Relaxed structures: FeZn2Al6

In FeZn2Al6, a fraction x of the Al atoms was replaced by Ga. Every composition used one cell of 9 atoms with 6 of these sites, and the atoms and the lattice relaxed.

FeZn2Al4Ga2 (Amm2), relaxed in PBEsol (VASP):
{"group": "Amm2", "cell": {"a": 3.084, "b": 12.272, "c": 7.059}, "sites": [["Al", "2a", 0, 0, 0.3645], ["Al", "2b", 0.5, 0, 0.7357], ["Al", "4e", 0.5, 0.1334, 0.1321], ["Fe", "2a", 0, 0, 0.0019], ["Ga", "4d", 0, 0.1832, 0.8173], ["Zn", "4e", 0.5, 0.1661, 0.4995]]}

FeZn2Al3Ga3 (P-62m), relaxed in PBEsol (VASP):
{"group": "P-62m", "cell": {"a": 7.065, "c": 3.11}, "sites": [["Al", "3g", 0, 0.7355, 0.5], ["Fe", "1a", 0, 0, 0], ["Ga", "3f", 0, 0.3657, 0], ["Zn", "2d", "1/3", "2/3", 0.5]]}

FeZn2Ga6 (P-62m), unstable to distortion according to a learned potential, relaxed in PBEsol (VASP):
{"group": "P-62m", "cell": {"a": 7.006, "c": 3.247}, "sites": [["Fe", "1a", 0, 0, 0], ["Ga", "3f", 0, 0.3643, 0], ["Ga", "3g", 0, 0.736, 0.5], ["Zn", "2d", "1/3", "2/3", 0.5]]}
